Relaxed structures: Th3Si2

Biaxial strain was applied to Th3Si2 in the (100) plane. Positive strain is tensile. The atoms and the rest of the lattice relaxed, so that the only stress is the imposed one.

Th3Si2 (P4/mbm), relaxed in r2SCAN:
{"group": "P4/mbm", "cell": {"a": 7.855, "c": 4.169}, "sites": [["Si", "4g", 0.1125, 0.3875, 0], ["Th", "2a", 0, 0, 0], ["Th", "4h", 0.1807, 0.6807, 0.5]]}

Th3Si2 (P4/mbm), relaxed in PBEsol:
{"group": "P4/mbm", "cell": {"a": 7.755, "c": 4.109}, "sites": [["Si", "4g", 0.1126, 0.3874, 0], ["Th", "2a", 0, 0, 0], ["Th", "4h", 0.1812, 0.6812, 0.5]]}

Th3Si2 (P4/mbm), -2% biaxial strain in the (100) plane, relaxed in r2SCAN:
{"group": "Pbam", "cell": {"a": 7.698, "b": 7.967, "c": 4.086}, "sites": [["Si", "4g", 0.1126, 0.6114, 0], ["Th", "2a", 0, 0, 0], ["Th", "4h", 0.1821, 0.3203, 0.5]]}

Th3Si2 (P4/mbm), -2% biaxial strain in the (100) plane, relaxed in PBEsol:
{"group": "Pbam", "cell": {"a": 7.599, "b": 7.872, "c": 4.027}, "sites": [["Si", "4g", 0.1128, 0.6119, 0], ["Th", "2a", 0, 0, 0], ["Th", "4h", 0.1826, 0.32, 0.5]]}

Th3Si2 (P4/mbm), -1% biaxial strain in the (100) plane, relaxed in r2SCAN:
{"group": "Pbam", "cell": {"a": 7.777, "b": 7.91, "c": 4.127}, "sites": [["Si", "4g", 0.1125, 0.612, 0], ["Th", "2a", 0, 0, 0], ["Th", "4h", 0.1814, 0.3198, 0.5]]}

Th3Si2 (P4/mbm), -1% biaxial strain in the (100) plane, relaxed in PBEsol:
{"group": "Pbam", "cell": {"a": 7.677, "b": 7.812, "c": 4.068}, "sites": [["Si", "4g", 0.1126, 0.6123, 0], ["Th", "2a", 0, 0, 0], ["Th", "4h", 0.1819, 0.3194, 0.5]]}

Th3Si2 (P4/mbm), +1% biaxial strain in the (100) plane, relaxed in r2SCAN:
{"group": "Pbam", "cell": {"a": 7.803, "b": 7.934, "c": 4.211}, "sites": [["Si", "4g", 0.1128, 0.3874, 0], ["Th", "2a", 0, 0, 0], ["Th", "4h", 0.1813, 0.6801, 0.5]]}

Th3Si2 (P4/mbm), +1% biaxial strain in the (100) plane, relaxed in PBEsol:
{"group": "Pbam", "cell": {"a": 7.699, "b": 7.832, "c": 4.15}, "sites": [["Si", "4g", 0.1128, 0.3872, 0], ["Th", "2a", 0, 0, 0], ["Th", "4h", 0.1819, 0.6804, 0.5]]}

Th3Si2 (P4/mbm), +2% biaxial strain in the (100) plane, relaxed in r2SCAN:
{"group": "Pbam", "cell": {"a": 7.751, "b": 8.013, "c": 4.252}, "sites": [["Si", "4g", 0.1129, 0.3872, 0], ["Th", "2a", 0, 0, 0], ["Th", "4h", 0.1819, 0.6794, 0.5]]}

Th3Si2 (P4/mbm), +2% biaxial strain in the (100) plane, relaxed in PBEsol:
{"group": "Pbam", "cell": {"a": 7.644, "b": 7.91, "c": 4.192}, "sites": [["Si", "4g", 0.1128, 0.3868, 0], ["Th", "2a", 0, 0, 0], ["Th", "4h", 0.1826, 0.6796, 0.5]]}

Th3Si2 (P4/mbm), +2% biaxial strain in the (100) plane, other dimensions held, relaxed in r2SCAN:
{"group": "Pbam", "cell": {"a": 7.855, "b": 8.013, "c": 4.252}, "sites": [["Si", "4g", 0.1132, 0.3871, 0], ["Th", "2a", 0, 0, 0], ["Th", "4h", 0.181, 0.6797, 0.5]]}

Th3Si2 (P4/mbm), +2% biaxial strain in the (100) plane, other dimensions held, relaxed in PBEsol:
{"group": "Pbam", "cell": {"a": 7.754, "b": 7.91, "c": 4.192}, "sites": [["Si", "4g", 0.1131, 0.3869, 0], ["Th", "2a", 0, 0, 0], ["Th", "4h", 0.1816, 0.6801, 0.5]]}
